Crystal record: Al4TeSeS2 (Pm)

Al4TeSeS2 was modelled from In4TeSeS2 (Pm; itself made from InS by substitution) by replacing In by Al.

Method
PBEsol: plane-wave DFT (Quantum ESPRESSO), gave the structure
G0W0@PBE: many-body GW (VASP), at the PBEsol geometry
PET-OMat-S: machine-learned potential, relaxed for itself

Computing times, on virtual CPUs of a shared server
Method | k-points | One run
PBEsol (Quantum ESPRESSO) | 6×7×3 | not given
rSCAN (GPAW) | 6×7×3 | 3.5 min on 2 CPUs
HSE06@PBE (GPAW) | 4×4×2 | 2 min on 2 CPUs
G0W0@PBE (VASP) | 3×3×1 | not given
PET-OMat-S | n/a | under 1 s on 1 CPU
One run is the wall time to compute the 8-atom cell from scratch, at fixed geometry with those k-points, plus any analysis of its bands, orbitals and charges, which differs between methods.

An atom moved by 1.0 Å as the cell relaxed, so its bonds may not be those that it was built with. The cell's proportions changed by 45% as it relaxed. The G0W0@PBE gap is rough, as its k-mesh is coarse. Spin-orbit coupling is left out of the properties listed below, though the crystal holds Te. The formation energy's elemental references include the S8 molecule.

Structure
data_Al4TeSeS2
_symmetry_space_group_name_H-M 'Pm'
_symmetry_Int_Tables_number 6
_cell_length_a 5.765
_cell_length_b 3.789
_cell_length_c 9.466
_cell_angle_alpha 90
_cell_angle_beta 91.04
_cell_angle_gamma 90
loop_
_atom_site_label
_atom_site_fract_x
_atom_site_fract_y
_atom_site_fract_z
S1 0.6879 0.5 0.1818
S2 0.8275 0 0.6576
Se1 0.1754 0 0.3273
Al1 0.4311 0.5 0.3653
Al2 0.5951 0.5 0.6204
Al3 0.8991 0 0.126
Al4 0.0367 0 0.8671
Te1 0.3473 0.5 0.8544

Properties
Property | PBEsol | G0W0@PBE | PET-OMat-S
Band gap (eV) | 1.55 | 2.48 | n/a
Formation energy (eV/atom) | −0.584 | n/a | −0.621
Volume per atom (Å³) | 25.84 | n/a | 27.00
Bulk modulus (GPa) | n/a | n/a | 33

In PBEsol the gap is nearly direct; the valence edge is mainly S p and Al p; the conduction edge is mainly Al p.

Stability
At 0 K, local-orbital LDA in the program CP2K finds no imaginary vibration at the zone centre.